Relaxed structures: PtO

Films of PtO with (101) faces were cut to different thicknesses. Each has the bulk's composition, and bare surfaces. The in-plane lattice was held at the bulk's, and all atoms relaxed.

PtO (P42/mmc), relaxed in PBEsol (Quantum ESPRESSO):
{"group": "P4_2/mmc", "cell": {"a": 3.101, "c": 5.266}, "sites": [["O", "2e", 0, 0, 0.25], ["Pt", "2c", 0, 0.5, 0]]}

The (101) surface of PtO (P42/mmc), 5.3 Å film, relaxed in PBEsol (Quantum ESPRESSO):
8
Lattice="6.1118 0 0 0 3.1014 0 0 0 17.0115" pbc="T T F"
O 0.382 0 6.962
Pt 2.246 0 6.987
O 4.11 0 6.963
Pt 5.302 1.551 7.031
O 1.054 0 10.049
O 3.439 0 10.049
Pt 5.302 0 10.024
Pt 2.246 1.551 9.981

The (101) surface of PtO (P42/mmc), 5.3 Å film, relaxed in r2SCAN (VASP):
8
Lattice="6.1482 0 0 0 3.1291 0 0 0 17.0115" pbc="T T F"
O 0.398 0 6.896
Pt 2.271 0 6.903
O 4.144 0 6.894
Pt 5.345 1.565 6.93
O 1.047 0 10.116
O 3.449 0 10.118
Pt 5.322 0 10.109
Pt 2.248 1.565 10.082

The (101) surface of PtO (P42/mmc), 8.0 Å film, relaxed in PBEsol (Quantum ESPRESSO):
12
Lattice="6.1118 0 0 0 3.1014 0 0 0 19.6858" pbc="T T F"
O 3.323 0 6.563
Pt 1.442 0 7.105
Pt 4.391 1.551 7.276
O 5.615 0 7.842
O 1.846 0 9.23
Pt 6.051 0 9.843
Pt 2.995 1.551 9.843
O 4.143 0 10.456
O 0.375 0 11.843
Pt 1.599 1.551 12.41
Pt 4.548 0 12.581
O 2.666 0 13.123

The (101) surface of PtO (P42/mmc), 8.0 Å film, relaxed in r2SCAN (VASP):
12
Lattice="6.1482 0 0 0 3.1291 0 0 0 19.6858" pbc="T T F"
O 3.474 0 6.52
Pt 1.607 0 7.126
Pt 4.573 1.565 7.185
O 5.767 0 7.805
O 1.864 0 9.23
Pt 6.087 0 9.843
Pt 3.013 1.565 9.843
O 4.161 0 10.456
O 0.259 0 11.881
Pt 1.452 1.565 12.501
Pt 4.419 0 12.56
O 2.551 0 13.165

The (101) surface of PtO (P42/mmc), 10.7 Å film, relaxed in PBEsol (Quantum ESPRESSO):
16
Lattice="6.1118 0 0 0 3.1014 0 0 0 22.3601" pbc="T T F"
O 3.169 0 6.602
Pt 1.272 0 7.077
Pt 4.229 1.551 7.328
O 5.471 0 7.863
O 1.784 0 9.26
Pt 5.977 0 9.83
Pt 2.897 1.551 9.931
O 4.077 0 10.549
O 0.354 0 11.811
Pt 1.534 1.551 12.429
Pt 4.566 0 12.53
O 2.647 0 13.1
O 5.072 0 14.497
Pt 0.203 1.551 15.033
Pt 3.159 0 15.283
O 1.262 0 15.758

The (101) surface of PtO (P42/mmc), 10.7 Å film, relaxed in r2SCAN (VASP):
16
Lattice="6.1482 0 0 0 3.1291 0 0 0 22.3601" pbc="T T F"
O 3.467 0 6.515
Pt 1.595 0 7.107
Pt 4.559 1.565 7.188
O 5.757 0 7.802
O 1.874 0 9.218
Pt 6.092 0 9.821
Pt 3.017 1.565 9.856
O 4.165 0 10.507
O 0.293 0 11.853
Pt 4.514 0 12.539
Pt 1.44 1.565 12.504
O 2.584 0 13.142
O 4.849 0 14.559
Pt 6.046 1.565 15.172
Pt 2.862 0 15.253
O 0.991 0 15.845
